Crystal record: InAl3Bi4 (P3m1)

InAl3Bi4 was modelled from InAl3Sb4 (P3m1; itself made from AlSb by substitution) by replacing Sb by Bi.

The geometry is from PBEsol (VASP, 450 eV cutoff) under symmetry constraints. Values from the machine-learned potential SevenNet-l3i5 and r2SCAN (our DFT code) follow a separate relaxation.

Computing times, on virtual CPUs of a shared AMD EPYC server
Method | k-points | One run
PBEsol (VASP) | 7×7×2 | not given
r2SCAN (our DFT code) | 7×7×2 | 28 s on 1 CPU
TASK (GPAW) | 7×7×2 | not given
HSE06 (PySCF) | 4×4×1 | not given
SevenNet-l3i5 | n/a | under 1 s on 1 CPU
One run is the wall time to compute the 8-atom cell from scratch, at fixed geometry with those k-points, plus any analysis of its bands, orbitals and charges, which differs between methods.

{"space_group": "P3m1 (No. 156)", "abc_angstrom": [4.544, 4.544, 14.948], "angles": [90, 90, 120], "sites": [["Al", "1b", 0.3333, 0.6667, 0.2495], ["Al", "1a", 0, 0, 0.0054], ["Al", "1a", 0, 0, 0.4936], ["In", "1b", 0.3333, 0.6667, 0.7527], ["Bi", "1b", 0.3333, 0.6667, 0.4344], ["Bi", "1a", 0, 0, 0.1902], ["Bi", "1b", 0.3333, 0.6667, 0.9466], ["Bi", "1a", 0, 0, 0.6777]]}

Formation energy (eV/atom): PBEsol gives 0.113, SevenNet-l3i5 gives 0.074, r2SCAN gives −0.001
Volume per atom (Å³): PBEsol gives 33.42, SevenNet-l3i5 gives 35.23, r2SCAN gives 33.79
Bulk modulus (GPa): PBEsol gives 41, SevenNet-l3i5 gives 36, r2SCAN gives 42
Shear modulus (GPa): PBEsol gives 19, SevenNet-l3i5 gives 9, r2SCAN gives 22

It has no band gap in PBEsol. The hybrid HSE06 in our DFT code has no result, as its electronic state failed the program's own checks. The hybrid HISS in our DFT code has no result, as its electronic state failed the program's own checks.

At 0 K, PBEsol finds no imaginary vibration at the zone centre, though SevenNet-l3i5 finds a vibration that is very soft or unstable. In PBEsol it is unstable against its elements.